Crystal record: HfTiGeSiO8 (Pm)

HfTiGeSiO8 was modelled from HfSn2SiO8 (Pm; itself made from SnO2 by substitution) by replacing Sn by Ge, then replacing 50% of the Ge by Ti in an ordered pattern.

PBEsol: plane-wave DFT, gave the structure
PBE0: hybrid DFT, at the PBEsol geometry
MACE-MPA-0: machine-learned potential, relaxed for itself

Computing times, on virtual CPUs of a shared Intel Xeon (Granite Rapids) server
Method | k-points | One run
PBEsol | 6×9×3 | 1.7 min on 1 CPU
r2SCAN | 6×9×3 | 74 s on 1 CPU
PBE0 | 3×5×2 | 4.9 min on 1 CPU
MACE-MPA-0 | n/a | under 1 s on 1 CPU
One run is the wall time to compute the 12-atom cell from scratch, at fixed geometry with those k-points, plus any analysis of its bands, orbitals and charges, which differs between methods.

The crystal is monoclinic (Pm). Its primitive cell in fractional coordinates:
a, b, c = 4.489, 2.942, 9.08 Å; α, β, γ = 90°, 89.58°, 90°
O 0.2047 0.5 0.3937
O 0.7677 0.5 0.1206
O 0.3196 0 0.1748
O 0.6846 0 0.3516
O 0.2104 0.5 0.9031
O 0.815 0.5 0.585
O 0.2961 0 0.6392
O 0.6936 0 0.834
Si 0.4999 0.5 0.2621
Ti 0.5051 0.5 0.736
Ge 0.0036 0 0.4886
Hf 0.9998 0 0.0113

Hf has 6 O at 2.00 to 2.12 Å; Ti has 6 O at 1.92 to 2.01 Å; Si has 6 O at 1.75 to 1.88 Å.

Property | Method and value
Band gap (eV) | PBEsol gives 1.86, PBE0 gives 4.34
Formation energy (eV/atom) | PBEsol gives −2.709, MACE-MPA-0 gives −2.788
Volume per atom (Å³) | PBEsol gives 9.99, MACE-MPA-0 gives 10.22
Bulk modulus (GPa) | MACE-MPA-0 gives 212
Harmonic-mean electron mass (m_e) | PBEsol gives 0.946
Harmonic-mean hole mass (m_e) | PBEsol gives 1.73

In PBEsol the gap is direct; the valence edge is mainly O p; the conduction edge is mainly Ti d.

At 0 K, MACE-MPA-0 finds no imaginary vibration in a supercell of 48 atoms. Its PBEsol energy of mixing from HfGe2SiO8 and HfTi2SiO8 in the Pm structure is −4 meV/atom.